Computed properties of Ag3PtCu2Al10 (Amm2)

Ag3PtCu2Al10 was built from Ag2CuAl5 (Cmmm; itself made from Al by substitution) by replacing 25% of the Ag by Pt in an ordered pattern.

How was it computed?
We optimised the atoms and lattice with plane-wave r2SCAN in VASP, keeping the symmetry. For comparison we relaxed it with the machine-learned potential MACE-MPA-0.

Computing times, on virtual CPUs of a shared Intel Xeon server
Method | k-points | One run
r2SCAN (VASP) | 6×6×6 | not given
r2SCAN (GPAW) | 6×6×6 | 7.1 min on 8 CPUs
MACE-MPA-0 | n/a | under 1 s on 1 CPU
One run is the wall time to compute the 16-atom cell from scratch, at fixed geometry with those k-points, plus any analysis of its bands, orbitals and charges, which differs between methods.

The density of states is a broadened average over interpolated bands, and can be 20% or more from the value at the Fermi level itself.

Where are the atoms?
The crystal is orthorhombic (Amm2). Its primitive cell in POSCAR format:
Ag3PtCu2Al10
1.0
0 5.584 0
5.5933 0 0
0 2.792 -7.8518
Al Cu Pt Ag
10 2 1 3
Direct
0.6314 0.2486 0.2424
0.6314 0.7514 0.2424
0.5017 0 0.9966
0.4999 0.5 0.0002
0.3651 0.249 0.7551
0.3651 0.751 0.7551
0.1262 0.2486 0.2424
0.1262 0.7514 0.2424
0.8798 0.249 0.7551
0.8798 0.751 0.7551
0.9956 0 0.0089
0.0043 0.5 0.9914
0.2331 0 0.5337
0.2576 0.5 0.4848
0.756 0 0.488
0.7467 0.5 0.5066

What is known of its stability?
At 0 K, MACE-MPA-0 finds no imaginary vibration in a supercell of 64 atoms. Its r2SCAN energy of mixing from Ag2CuAl5 and Pt2CuAl5 in the Cmmm structure is +9 meV/atom.

What does the calculation predict?
Property | Method and value
Formation energy (eV/atom) | r2SCAN gives −0.115, MACE-MPA-0 gives −0.127
Volume per atom (Å³) | r2SCAN gives 15.33, MACE-MPA-0 gives 15.61
Bulk modulus (GPa) | MACE-MPA-0 gives 97
Density of states within 0.4 eV of E_F (states/eV per atom) | r2SCAN gives 0.34

It has no band gap in r2SCAN.